Relaxed structures: YRhAu2

Films of YRhAu2 with (100) faces were cut to different thicknesses. Each has the bulk's composition, and bare surfaces. The in-plane lattice was held at the bulk's, and all atoms relaxed.

The (100) surface of YRhAu2 (I-4m2), 6.2 Å film, relaxed in r2SCAN:
12
Lattice="8.3069 0 0 0 4.2028 0 0 0 17.1604" pbc="T T F"
Y 4.256 2.101 6.401
Au 8.25 2.101 6.418
Au 2.065 0 6.601
Rh 6.213 0 6.716
Au 4.139 0 8.58
Y 8.276 0 8.58
Rh 2.165 2.101 8.58
Au 6.155 2.101 8.58
Rh 6.213 0 10.444
Au 2.065 0 10.559
Au 8.25 2.101 10.742
Y 4.256 2.101 10.759

The (100) surface of YRhAu2 (I-4m2), 6.2 Å film, relaxed in PBEsol:
12
Lattice="8.2356 0 0 0 4.1604 0 0 0 17.1604" pbc="T T F"
Y 4.221 2.08 6.409
Au 8.186 2.08 6.445
Au 2.026 0 6.645
Rh 6.171 0 6.718
Au 4.114 0 8.58
Y 8.187 0 8.58
Rh 2.167 2.08 8.58
Au 6.093 2.08 8.58
Rh 6.171 0 10.443
Au 2.026 0 10.515
Au 8.186 2.08 10.716
Y 4.221 2.08 10.752

The (100) surface of YRhAu2 (I-4m2), 8.3 Å film, relaxed in r2SCAN:
16
Lattice="8.3069 0 0 0 4.2028 0 0 0 19.2406" pbc="T T F"
Y 4.345 2.101 6.442
Au 8.151 2.101 6.375
Au 2.041 0 6.519
Rh 6.2 0 6.788
Rh 2.153 2.101 8.353
Y 8.281 0 8.527
Au 4.154 0 8.587
Au 6.21 2.101 8.754
Au 2.057 0 10.487
Au 0 2.101 10.654
Y 4.127 2.101 10.713
Rh 6.306 0 10.887
Rh 2.046 2.101 12.452
Au 6.195 2.101 12.721
Y 0.192 0 12.799
Au 3.998 0 12.866

The (100) surface of YRhAu2 (I-4m2), 8.3 Å film, relaxed in PBEsol:
16
Lattice="8.2356 0 0 0 4.1604 0 0 0 19.2406" pbc="T T F"
Y 4.303 2.08 6.449
Au 8.109 2.08 6.424
Au 2.004 0 6.581
Rh 6.167 0 6.794
Rh 2.129 2.08 8.415
Au 4.113 0 8.572
Y 8.203 0 8.56
Au 6.151 2.08 8.737
Au 2.033 0 10.503
Y 4.085 2.08 10.68
Au 8.231 2.08 10.669
Rh 6.246 0 10.825
Rh 2.049 2.08 12.446
Au 6.122 2.08 12.66
Y 0.185 0 12.792
Au 3.991 0 12.817

The (100) surface of YRhAu2 (I-4m2), 10.4 Å film, relaxed in r2SCAN:
20
Lattice="8.3069 0 0 0 4.2028 0 0 0 21.3207" pbc="T T F"
Y 4.365 2.101 6.411
Au 8.165 2.101 6.365
Au 2.057 0 6.51
Rh 6.195 0 6.772
Rh 2.102 2.101 8.416
Y 0.011 0 8.533
Au 4.108 0 8.556
Au 6.195 2.101 8.714
Au 2.075 0 10.66
Rh 6.296 0 10.66
Au 0.085 2.101 10.66
Y 4.064 2.101 10.66
Au 6.195 2.101 12.607
Y 0.011 0 12.787
Au 4.108 0 12.765
Rh 2.102 2.101 12.905
Rh 6.195 0 14.549
Au 2.057 0 14.81
Y 4.365 2.101 14.91
Au 8.165 2.101 14.956

The (100) surface of YRhAu2 (I-4m2), 10.4 Å film, relaxed in PBEsol:
20
Lattice="8.2356 0 0 0 4.1604 0 0 0 21.3207" pbc="T T F"
Y 4.313 2.08 6.435
Au 8.124 2.08 6.42
Au 2.019 0 6.577
Rh 6.165 0 6.792
Rh 2.093 2.08 8.474
Y 0.002 0 8.567
Au 4.08 0 8.56
Au 6.136 2.08 8.713
Au 2.057 0 10.66
Rh 6.216 0 10.66
Au 0.064 2.08 10.66
Y 4.037 2.08 10.66
Au 6.136 2.08 12.608
Y 0.002 0 12.754
Au 4.08 0 12.761
Rh 2.093 2.08 12.847
Rh 6.165 0 14.529
Au 2.019 0 14.744
Y 4.313 2.08 14.886
Au 8.124 2.08 14.9

The (100) surface of YRhAu2 (I-4m2), 12.5 Å film, relaxed in r2SCAN:
24
Lattice="8.3069 0 0 0 4.2028 0 0 0 23.4009" pbc="T T F"
Y 4.364 2.101 6.398
Au 8.172 2.101 6.356
Au 2.063 0 6.481
Rh 6.201 0 6.768
Rh 2.114 2.101 8.378
Y 0.021 0 8.516
Au 4.106 0 8.545
Au 6.206 2.101 8.705
Au 2.065 0 10.623
Au 0.036 2.101 10.629
Rh 6.24 0 10.707
Y 4.1 2.101 10.668
Y 8.253 0 12.733
Rh 2.086 2.101 12.694
Au 4.19 0 12.772
Au 6.219 2.101 12.778
Au 2.053 0 14.696
Y 4.175 2.101 14.885
Au 8.259 2.101 14.856
Rh 6.267 0 15.023
Rh 2.047 2.101 16.633
Au 6.217 2.101 16.92
Y 0.21 0 17.002
Au 4.018 0 17.044

The (100) surface of YRhAu2 (I-4m2), 12.5 Å film, relaxed in PBEsol:
24
Lattice="8.2356 0 0 0 4.1604 0 0 0 23.4009" pbc="T T F"
Y 4.314 2.08 6.434
Au 8.128 2.08 6.427
Au 2.024 0 6.567
Rh 6.167 0 6.791
Rh 2.102 2.08 8.459
Y 0.008 0 8.566
Au 4.082 0 8.561
Au 6.145 2.08 8.712
Au 2.051 0 10.639
Au 0.025 2.08 10.647
Rh 6.179 0 10.704
Y 4.072 2.08 10.675
Y 8.19 0 12.726
Rh 2.061 2.08 12.697
Au 4.142 0 12.754
Au 6.169 2.08 12.762
Au 2.027 0 14.689
Y 4.125 2.08 14.835
Au 8.199 2.08 14.84
Rh 6.22 0 14.942
Rh 2.049 2.08 16.61
Au 6.142 2.08 16.834
Y 0.196 0 16.967
Au 4.011 0 16.974
